Relaxed structures: YIrO4

In YIrO4, one O atom in 32 (site 1 of 4) was replaced by N, P or S. All runs used one cell of 48 atoms, in which the atoms and the lattice relaxed.

YIrO4 (P21/c), relaxed in HSE06:
{"group": "P2_1/c", "cell": {"a": 7.547, "b": 5.282, "c": 7.347, "beta": 98.98}, "sites": [["Ir", "4e", 0.3412, 0.7305, 0.1975], ["O", "4e", 0.115, 0.5316, 0.1778], ["O", "4e", 0.1958, 0.0177, 0.1147], ["O", "4e", 0.3297, 0.6256, 0.9417], ["O", "4e", 0.4408, 0.095, 0.7942], ["Y", "4e", 0.1519, 0.2156, 0.386]]}

N substituting for O (site 1 of 4) in YIrO4 (P21/c), 1 in 32, relaxed in r2SCAN:
48
Lattice="-1.0253 5.2682 7.2236 -1.3272 -5.3797 7.2576 7.3983 -5.1087 -0.0019" pbc="T T T"
O 4.82 -3.315 0.373
Ir 2.255 -1.313 1.486
Ir 4.498 -4.062 2.167
O 2.942 -2.967 2.259
O 6.165 -5.2 2.355
O 5.746 -2.638 2.733
Y 0.493 1.198 2.864
O 1.938 -0.558 3.243
O 4.3 -4.618 4.003
Y 5.684 -6.45 4.438
O 0.481 -2.547 4.474
O 0.033 -0.001 4.908
O 3.29 -2.185 4.994
Ir 1.711 -1.131 5.067
Ir 3.953 -3.836 5.749
O 2.257 -4.772 5.827
O 2.394 0.565 5.782
O 5.501 -8.109 6.044
O 5.648 -2.781 5.956
O 4.867 -5.423 6.32
O 5.009 -0.123 6.288
Y 0.164 -3.769 6.457
Y 0.278 1.591 6.476
O 1.427 -1.934 6.854
O 3.722 -3.348 7.628
Y 4.616 -6.79 7.962
Y 4.894 -1.464 7.978
O 0.022 -5.065 8.193
O 0.254 0.274 8.176
O -0.46 2.91 8.478
O 2.628 -5.746 8.618
N -0.56 -2.273 8.57
Ir 0.972 -1.413 8.744
O 2.775 -0.481 8.673
Ir 3.357 -4.085 9.411
O 1.779 -3.051 9.529
O 5.018 -5.248 9.554
O 4.586 -2.691 10.014
Y -0.655 1.226 10.045
O 0.784 -0.548 10.482
O 3.135 -4.685 11.232
Y 4.532 -6.497 11.643
O -0.661 -2.609 11.681
O -1.133 -0.06 12.136
O 2.141 -2.228 12.243
Ir 0.543 -1.188 12.307
Ir 2.781 -3.91 12.99
O 0.177 -1.934 14.098

N substituting for O (site 1 of 4) in YIrO4 (P21/c), 1 in 32, relaxed in PBEsol:
48
Lattice="-1.0059 5.2327 7.1849 -1.313 -5.3576 7.2274 7.3726 -5.0767 0.016" pbc="T T T"
O 4.813 -3.285 0.389
Ir 2.257 -1.307 1.484
Ir 4.493 -4.041 2.168
O 2.931 -2.957 2.258
O 6.158 -5.172 2.36
O 5.733 -2.62 2.743
Y 0.499 1.207 2.839
O 1.936 -0.541 3.234
O 4.283 -4.609 3.993
Y 5.676 -6.41 4.429
O 0.481 -2.537 4.457
O 0.036 0.003 4.885
O 3.292 -2.169 4.97
Ir 1.708 -1.121 5.048
Ir 3.942 -3.817 5.734
O 2.247 -4.741 5.815
O 2.39 0.567 5.766
O 5.638 -2.766 5.949
O 5.485 -8.063 6.019
O 4.85 -5.403 6.305
O 5 -0.125 6.274
Y 0.156 -3.733 6.444
Y 0.283 1.579 6.453
O 1.438 -1.927 6.822
O 3.717 -3.328 7.607
Y 4.65 -6.766 7.946
Y 4.902 -1.466 7.952
O 0.264 0.256 8.135
O 0.044 -5.049 8.154
O -0.439 2.881 8.436
N -0.55 -2.305 8.511
O 2.645 -5.732 8.595
O 2.79 -0.488 8.633
Ir 1.001 -1.421 8.708
Ir 3.368 -4.078 9.38
O 5.026 -5.23 9.534
O 1.787 -3.045 9.5
O 4.593 -2.679 9.977
Y -0.637 1.209 9.997
O 0.791 -0.555 10.439
O 3.142 -4.678 11.193
Y 4.539 -6.47 11.612
O -0.652 -2.605 11.639
O -1.116 -0.059 12.086
O 2.15 -2.225 12.182
Ir 0.553 -1.184 12.256
Ir 2.788 -3.893 12.94
O 0.203 -1.941 14.033

N substituting for O (site 1 of 4) in YIrO4 (P21/c), 1 in 32, relaxed in HSE06:
48
Lattice="-1.0461 5.2307 7.1859 -1.3577 -5.3987 7.261 7.3915 -5.0929 -0.0092" pbc="T T T"
O 4.792 -3.307 0.336
Ir 2.235 -1.283 1.481
Ir 4.46 -4.045 2.165
O 2.968 -2.967 2.255
O 6.104 -5.208 2.389
O 5.743 -2.672 2.681
Y 0.44 1.131 2.891
O 1.943 -0.591 3.217
O 4.298 -4.576 4.029
Y 5.667 -6.451 4.459
O 0.45 -2.552 4.471
O 0.04 -0.048 4.898
O 3.252 -2.188 4.998
Ir 1.71 -1.194 5.049
Ir 3.934 -3.864 5.743
O 2.358 0.547 5.706
O 2.243 -4.75 5.759
O 5.629 -2.842 5.906
O 5.464 -8.151 6.061
O 4.96 -0.186 6.221
O 4.822 -5.486 6.3
Y 0.148 -3.82 6.44
Y 0.291 1.562 6.434
O 1.394 -1.985 6.858
O 3.71 -3.338 7.589
Y 4.501 -6.806 7.929
Y 4.868 -1.463 7.941
O -0.062 -5.023 8.223
O 0.255 0.262 8.155
O -0.471 2.896 8.454
O 2.561 -5.705 8.589
N -0.572 -2.227 8.613
Ir 0.922 -1.431 8.706
O 2.747 -0.481 8.656
Ir 3.337 -4.086 9.377
O 4.967 -5.288 9.521
O 1.797 -3.026 9.471
O 4.571 -2.743 9.989
Y -0.698 1.169 10.01
O 0.761 -0.582 10.442
O 3.113 -4.684 11.196
Y 4.509 -6.536 11.625
O -0.729 -2.646 11.647
O -1.151 -0.124 12.095
O 2.063 -2.284 12.23
Ir 0.505 -1.251 12.285
Ir 2.721 -3.967 12.931
O 0.138 -1.973 14.085

P substituting for O (site 1 of 4) in YIrO4 (P21/c), 1 in 32, relaxed in r2SCAN:
48
Lattice="-1.4167 5.5618 7.3684 -0.9559 -5.2008 7.1753 7.8278 -5.7077 -0.1181" pbc="T T T"
O 5.234 -3.621 0.329
Ir 2.311 -1.675 1.547
Ir 4.756 -4.422 2.075
O 6.576 -5.331 2.253
O 3.134 -3.368 2.251
Y 0.764 0.961 3.003
O 1.888 -0.901 3.28
O 4.943 -4.423 3.963
Y 5.88 -6.595 4.257
O 0.973 -2.962 4.515
O 3.529 -2.226 5.011
O 0.085 -0.216 4.965
Ir 1.793 -1.337 5.163
O 6.187 -8.412 5.6
Ir 4.311 -3.833 5.757
O 2.786 -5.097 5.864
O 5.978 -2.731 5.857
O 2.464 0.308 5.905
O 5.556 -5.326 6.305
Y 0.106 -4.062 6.254
O 5.336 -0.149 6.274
Y -0.202 1.575 6.481
O 1.411 -2.211 6.903
O 1.348 3.315 7.05
Y 4.077 -6.634 7.225
O 4.034 -3.353 7.62
Y 5.431 -1.509 8.042
O 0.185 -5.324 8.103
O -0.225 -0.136 8.169
P -0.96 -1.585 8.409
O 2.828 -0.319 8.42
O -0.72 2.745 8.565
Ir 1.301 -1.563 8.765
O 3.117 -5.969 9.031
Ir 3.646 -4.014 9.424
O 1.896 -3.234 9.435
O 5.939 -7.344 9.51
O 5.33 -4.826 9.73
O 4.395 -2.291 9.892
Y -0.356 1.235 10.235
O 1.056 -0.605 10.502
O 3.292 -4.597 11.241
Y 4.638 -6.434 11.349
O -0.223 -2.756 11.761
O -1.091 -0.085 12.071
Ir 0.62 -1.136 12.333
O 2.43 -1.974 12.478
Ir 3.133 -3.877 13.041

P substituting for O (site 1 of 4) in YIrO4 (P21/c), 1 in 32, relaxed in PBEsol:
48
Lattice="-1.3922 5.5309 7.3468 -0.9407 -5.157 7.1428 7.7923 -5.6631 -0.1082" pbc="T T T"
O 5.218 -3.588 0.339
Ir 2.307 -1.659 1.541
Ir 4.739 -4.39 2.075
O 6.549 -5.295 2.253
O 3.128 -3.332 2.257
Y 0.761 0.981 2.98
O 1.888 -0.869 3.265
O 4.922 -4.385 3.96
Y 5.871 -6.534 4.244
O 0.978 -2.933 4.488
O 0.096 -0.2 4.94
O 3.528 -2.189 5
Ir 1.793 -1.314 5.142
O 6.178 -8.324 5.595
Ir 4.309 -3.796 5.743
O 2.777 -5.043 5.852
O 5.976 -2.696 5.852
O 2.46 0.322 5.903
Y 0.109 -4.024 6.223
O 5.558 -5.281 6.283
O 5.336 -0.134 6.266
Y -0.181 1.566 6.458
O 1.392 -2.181 6.873
O 1.36 3.292 7.028
Y 4.07 -6.571 7.189
O 4.037 -3.309 7.597
Y 5.434 -1.486 8.025
O 0.197 -5.278 8.061
O -0.214 -0.123 8.146
P -0.989 -1.581 8.376
O 2.835 -0.324 8.396
O -0.694 2.73 8.532
Ir 1.282 -1.54 8.726
O 3.114 -5.905 8.99
Ir 3.652 -3.973 9.396
O 1.901 -3.207 9.4
O 5.931 -7.332 9.542
O 5.337 -4.805 9.692
O 4.406 -2.265 9.871
Y -0.336 1.233 10.196
O 1.064 -0.596 10.459
O 3.309 -4.549 11.21
Y 4.647 -6.377 11.315
O -0.187 -2.73 11.722
O -1.061 -0.07 12.029
Ir 0.645 -1.109 12.294
O 2.449 -1.942 12.429
Ir 3.146 -3.825 13.001

S substituting for O (site 1 of 4) in YIrO4 (P21/c), 1 in 32, relaxed in r2SCAN:
48
Lattice="-1.364 5.4125 7.2448 -1.0709 -5.3154 7.2194 7.7829 -5.5728 -0.061" pbc="T T T"
O 5.081 -3.54 0.325
Ir 2.31 -1.643 1.451
Ir 4.782 -4.25 2.129
O 3.056 -3.329 2.143
O 6.545 -5.239 2.389
O 5.525 -2.567 2.594
Y 0.845 0.934 2.971
O 2.035 -0.909 3.23
O 4.579 -4.703 3.992
Y 5.829 -6.585 4.343
O 0.918 -2.974 4.508
O 0.105 -0.3 4.91
O 3.512 -2.282 4.967
Ir 1.807 -1.39 5.106
O 6.035 -8.371 5.72
O 2.574 0.238 5.75
O 2.578 -4.98 5.848
Ir 4.211 -3.945 5.751
O 5.861 -2.8 5.862
O 5.538 -5.339 6.324
O 5.346 -0.087 6.293
Y 0.078 -4.052 6.361
Y -0.176 1.456 6.405
O 1.187 3.297 6.842
O 1.452 -2.123 6.871
O 3.927 -3.328 7.556
Y 4.637 -6.715 7.77
Y 5.33 -1.498 8.008
O 0.066 -5.465 8.113
O 0.416 0.195 8.09
O 2.782 -5.745 8.545
O -0.725 2.685 8.521
S -0.851 -2.368 8.559
O 3.002 -0.597 8.643
Ir 1.222 -1.43 8.683
Ir 3.521 -4.078 9.32
O 5.201 -5.201 9.433
O 1.812 -3.196 9.406
O 4.507 -2.565 9.922
Y -0.498 1.038 10.037
O 0.955 -0.699 10.504
O 3.309 -4.692 11.158
Y 4.566 -6.54 11.5
O -0.232 -2.916 11.77
O -1.147 -0.24 11.998
Ir 0.59 -1.262 12.322
O 2.395 -2.029 12.544
Ir 3.026 -3.97 12.972

S substituting for O (site 1 of 4) in YIrO4 (P21/c), 1 in 32, relaxed in PBEsol:
48
Lattice="-1.3461 5.3848 7.217 -1.0524 -5.2882 7.1926 7.7485 -5.5457 -0.0469" pbc="T T T"
O 5.071 -3.514 0.338
Ir 2.303 -1.637 1.446
Ir 4.768 -4.23 2.125
O 3.043 -3.323 2.139
O 6.523 -5.213 2.386
O 5.513 -2.55 2.599
Y 0.845 0.921 2.963
O 2.043 -0.902 3.222
O 4.562 -4.687 3.986
Y 5.81 -6.552 4.334
O 0.923 -2.971 4.49
O 0.106 -0.298 4.883
O 3.511 -2.26 4.966
Ir 1.802 -1.381 5.091
O 6.026 -8.296 5.74
Ir 4.205 -3.92 5.735
O 2.544 0.259 5.746
O 2.572 -4.954 5.839
O 5.854 -2.777 5.858
O 5.529 -5.309 6.303
Y 0.077 -4.025 6.338
O 5.336 -0.08 6.281
Y -0.161 1.442 6.38
O 1.442 -2.12 6.847
O 1.188 3.265 6.816
O 3.927 -3.308 7.539
Y 4.657 -6.679 7.753
Y 5.325 -1.492 7.987
O 0.075 -5.437 8.082
O 0.418 0.188 8.058
O 2.796 -5.729 8.517
S -0.841 -2.37 8.543
O -0.711 2.665 8.488
O 3.005 -0.602 8.611
Ir 1.229 -1.433 8.659
Ir 3.525 -4.067 9.293
O 5.206 -5.184 9.416
O 1.809 -3.191 9.376
O 4.497 -2.543 9.889
Y -0.474 1.029 10.001
O 0.972 -0.689 10.467
O 3.321 -4.664 11.131
Y 4.572 -6.504 11.47
O -0.216 -2.901 11.72
O -1.121 -0.239 11.957
Ir 0.607 -1.255 12.281
O 2.401 -2.027 12.49
Ir 3.035 -3.943 12.931

S substituting for O (site 1 of 4) in YIrO4 (P21/c), 1 in 32, relaxed in HSE06:
48
Lattice="-1.3824 5.3965 7.2077 -1.062 -5.3084 7.1934 7.8068 -5.5799 -0.0583" pbc="T T T"
O 5.098 -3.546 0.319
Ir 2.324 -1.656 1.452
Ir 4.805 -4.245 2.144
O 3.071 -3.283 2.119
O 6.554 -5.269 2.415
O 5.508 -2.562 2.597
Y 0.839 0.93 2.96
O 2.087 -0.883 3.227
O 4.55 -4.718 3.994
Y 5.847 -6.588 4.347
O 0.925 -2.954 4.494
O 0.134 -0.322 4.888
O 3.505 -2.29 4.979
Ir 1.833 -1.401 5.079
O 6.051 -8.436 5.677
Ir 4.251 -3.984 5.74
O 2.657 0.186 5.731
O 2.565 -5.009 5.79
O 5.865 -2.864 5.785
O 5.568 -5.38 6.316
Y 0.103 -4.106 6.333
O 5.373 -0.117 6.285
Y -0.186 1.451 6.388
O 1.441 -2.083 6.816
O 1.114 3.316 6.813
O 3.92 -3.322 7.48
Y 4.634 -6.711 7.781
Y 5.364 -1.513 7.994
O 0.104 -5.46 8.121
O 0.404 0.196 8.057
O 2.797 -5.69 8.472
S -0.84 -2.403 8.458
O -0.75 2.669 8.475
Ir 1.233 -1.432 8.594
O 2.951 -0.551 8.642
Ir 3.516 -4.068 9.278
O 5.189 -5.184 9.394
O 1.86 -3.169 9.36
O 4.519 -2.592 9.883
Y -0.53 1.03 9.973
O 0.872 -0.767 10.432
O 3.339 -4.685 11.137
Y 4.567 -6.535 11.466
O -0.177 -2.943 11.756
O -1.165 -0.251 11.921
Ir 0.592 -1.262 12.238
O 2.421 -2.057 12.503
Ir 3.056 -3.98 12.928
